Monoclinic TaNb2CN2 from first principles

The starting structure is that of NbN (P-6m2), with 1/3 of the N replaced by C and 1/3 of the Nb replaced by Ta in one ordered arrangement.

Method
PBE: plane-wave DFT (VASP), gave the structure
SevenNet-l3i5: machine-learned potential, relaxed for itself

Computing times, on virtual CPUs of a shared server
Method | k-points | Work | Runs | Total CPU time
PBE (VASP) | 15×15×7 | 4 cells of 6 atoms, relaxed | 20 | 2.7 h
r2SCAN (VASP) | 15×15×7 | 4 cells of 6 atoms, relaxed | 16 | 5.5 h
SevenNet-l3i5 | n/a | 4 cells of 6 atoms, relaxed, some with phonons and elastic constants | 247 | 6.2 min
This crystal was computed as one of a series. A total includes any relaxation, mostly from another method's geometry, and further runs for band edges, spin states, other properties or references, whose cells and meshes can differ.

The formation energy's elemental references include diamond-cubic C. The density of states is a broadened average over interpolated bands, and can be 20% or more from the value at the Fermi level itself.

Properties
Method | Formation energy (eV/atom) | Volume per atom (Å³) | Bulk modulus (GPa) | Density of states at E_F (states/eV per atom)
PBE | −0.878 | 11.12 | n/a | 0.46
SevenNet-l3i5 | −0.783 | 11.24 | 294 | n/a

It has no band gap in PBE, and the states at the Fermi level are mainly Nb d and Ta d.

Stability
At 0 K, SevenNet-l3i5 finds no imaginary vibration in a supercell of 48 atoms.

Structure
{"space_group": "Cm (No. 8)", "abc_angstrom": [7.734, 2.989, 5.924], "angles": [90, 102.94, 90], "sites": [["C", "2a", 0.1106, 0, 0.7774], ["N", "2a", 0.7772, 0, 0.4405], ["N", "2a", 0.4455, 0, 0.1156], ["Nb", "2a", 0.3898, 0, 0.7231], ["Nb", "2a", 0.721, 0, 0.0533], ["Ta", "2a", 0.0559, 0, 0.39]]}